Relaxed structures: Pb4CdS2Te3

Hydrostatic pressure was applied to Pb4CdS2Te3. The atoms and the lattice relaxed at each pressure.

Pb4CdS2Te3 (Cm), at 1 GPa, relaxed in r2SCAN (VASP):
{"group": "Cm", "cell": {"a": 14.825, "b": 4.317, "c": 10.551, "beta": 117.44}, "sites": [["Cd", "2a", 0.3331, 0.5, 0.7122], ["Pb", "2a", 0.1054, 0.5, 0.8843], ["Pb", "2a", 0.2012, 0, 0.3431], ["Pb", "2a", 0.4068, 0, 0.1155], ["Pb", "2a", 0.4989, 0.5, 0.4973], ["S", "2a", 0.0722, 0.5, 0.3879], ["S", "2a", 0.3865, 0, 0.5985], ["Te", "2a", 0.0035, 0, 0.9957], ["Te", "2a", 0.2119, 0, 0.7679], ["Te", "2a", 0.2806, 0.5, 0.1975]]}

Pb4CdS2Te3 (Cm), at 1 GPa, relaxed in PBEsol (GPAW):
{"group": "Cm", "cell": {"a": 14.576, "b": 4.258, "c": 10.324, "beta": 117.38}, "sites": [["Cd", "2a", 0.1647, 0, 0.2854], ["Pb", "2a", 0.0047, 0, 0.504], ["Pb", "2a", 0.0969, 0.5, 0.888], ["Pb", "2a", 0.3026, 0.5, 0.6555], ["Pb", "2a", 0.3966, 0, 0.1217], ["S", "2a", 0.1092, 0.5, 0.3984], ["S", "2a", 0.4275, 0, 0.6117], ["Te", "2a", 0.2204, 0, 0.8024], ["Te", "2a", 0.2854, 0.5, 0.2336], ["Te", "2a", 0.492, 0.5, 0.9993]]}

Pb4CdS2Te3 (Cm), at 2 GPa, relaxed in r2SCAN (VASP):
{"group": "Cm", "cell": {"a": 14.698, "b": 4.297, "c": 10.474, "beta": 117.68}, "sites": [["Cd", "2a", 0.1686, 0, 0.2901], ["Pb", "2a", 0.0021, 0, 0.5023], ["Pb", "2a", 0.0941, 0.5, 0.885], ["Pb", "2a", 0.3012, 0.5, 0.6588], ["Pb", "2a", 0.3964, 0, 0.1185], ["S", "2a", 0.1118, 0.5, 0.401], ["S", "2a", 0.4251, 0, 0.6086], ["Te", "2a", 0.2189, 0, 0.8023], ["Te", "2a", 0.2864, 0.5, 0.23], ["Te", "2a", 0.4954, 0.5, 0.0034]]}

Pb4CdS2Te3 (Cm), at 2 GPa, relaxed in PBEsol (GPAW):
{"group": "Cm", "cell": {"a": 14.494, "b": 4.238, "c": 10.242, "beta": 117.5}, "sites": [["Cd", "2a", 0.1658, 0, 0.2875], ["Pb", "2a", 0.0053, 0, 0.5035], ["Pb", "2a", 0.0972, 0.5, 0.8882], ["Pb", "2a", 0.304, 0.5, 0.6563], ["Pb", "2a", 0.3973, 0, 0.1235], ["S", "2a", 0.1085, 0.5, 0.3986], ["S", "2a", 0.4258, 0, 0.6089], ["Te", "2a", 0.2202, 0, 0.8022], ["Te", "2a", 0.2844, 0.5, 0.2324], ["Te", "2a", 0.4915, 0.5, 0.9989]]}

Pb4CdS2Te3 (Cm), at 4 GPa, relaxed in r2SCAN (VASP):
{"group": "Cm", "cell": {"a": 14.215, "b": 4.299, "c": 10.529, "beta": 119.47}, "sites": [["Cd", "2a", 0.1952, 0, 0.3254], ["Pb", "2a", 0.0885, 0.5, 0.8808], ["Pb", "2a", 0.3075, 0.5, 0.6768], ["Pb", "2a", 0.4038, 0, 0.1248], ["Pb", "2a", 0.4998, 0.5, 0.494], ["S", "2a", 0.1119, 0.5, 0.4049], ["S", "2a", 0.3978, 0, 0.5727], ["Te", "2a", 0.0047, 0, 0.0161], ["Te", "2a", 0.2127, 0, 0.7998], ["Te", "2a", 0.278, 0.5, 0.2046]]}

Pb4CdS2Te3 (Cm), at 4 GPa, relaxed in PBEsol (GPAW):
{"group": "Cm", "cell": {"a": 13.989, "b": 4.24, "c": 10.369, "beta": 119.39}, "sites": [["Cd", "2a", 0.3053, 0.5, 0.6729], ["Pb", "2a", 0.0968, 0.5, 0.8729], ["Pb", "2a", 0.1895, 0, 0.3217], ["Pb", "2a", 0.4127, 0, 0.1223], ["Pb", "2a", 0.4991, 0.5, 0.5073], ["S", "2a", 0.1018, 0.5, 0.4289], ["S", "2a", 0.3882, 0, 0.5946], ["Te", "2a", 0.2251, 0, 0.7961], ["Te", "2a", 0.286, 0.5, 0.1998], ["Te", "2a", 0.4955, 0.5, 0.9835]]}
